Relaxed structures: IrPtSi2

Films of IrPtSi2 with (010) faces were cut to different thicknesses. Each has the bulk's composition, and bare surfaces. Indices refer to the conventional cell of the ordered crystal (Pmc21). The in-plane lattice was held at the bulk's, and all atoms relaxed.

The (010) surface of IrPtSi2 (Pmc21), 6.0 Å film, relaxed in PBEsol (GPAW):
8
Lattice="5.4367 0 0 0 3.5444 0 0 0 18.3893" pbc="T T F"
Pt 0.025 1.772 6.198
Si 1.051 0 7.248
Si 4.3 1.772 8.216
Ir 2.778 0 8.852
Ir 0.06 0 9.537
Si 1.582 1.772 10.173
Si 3.77 0 11.141
Pt 2.744 1.772 12.192

The (010) surface of IrPtSi2 (Pmc21), 12.0 Å film, relaxed in PBEsol (GPAW):
16
Lattice="5.4367 0 0 0 3.5444 0 0 0 24.4088" pbc="T T F"
Pt 0.241 1.772 6.799
Si 1.715 0 7.211
Si 3.701 1.772 8.175
Ir 5.391 0 8.937
Ir 2.662 0 9.451
Si 0.949 1.772 10.174
Si 4.42 0 11.136
Pt 2.668 1.772 11.857
Pt 5.386 1.772 12.552
Si 1.701 0 13.273
Si 3.667 1.772 14.234
Ir 5.38 0 14.958
Ir 2.673 0 15.471
Si 0.983 1.772 16.234
Si 4.433 0 17.198
Pt 2.959 1.772 17.61

The (010) surface of IrPtSi2 (Pmc21), 18.1 Å film, relaxed in PBEsol (GPAW):
24
Lattice="5.4367 0 0 0 3.5444 0 0 0 30.4284" pbc="T T F"
Pt 0.256 1.772 6.789
Si 1.73 0 7.204
Si 3.719 1.772 8.174
Ir 5.406 0 8.929
Ir 2.672 0 9.445
Si 0.952 1.772 10.183
Si 4.43 0 11.133
Pt 2.675 1.772 11.861
Pt 5.389 1.772 12.529
Si 1.734 0 13.275
Si 3.686 1.772 14.264
Ir 5.407 0 14.909
Ir 2.689 0 15.519
Si 0.968 1.772 16.164
Si 4.453 0 17.153
Pt 2.671 1.772 17.9
Pt 5.393 1.772 18.567
Si 1.711 0 19.296
Si 3.671 1.772 20.245
Ir 5.391 0 20.983
Ir 2.688 0 21.499
Si 1 1.772 22.254
Si 4.449 0 23.225
Pt 2.974 1.772 23.639
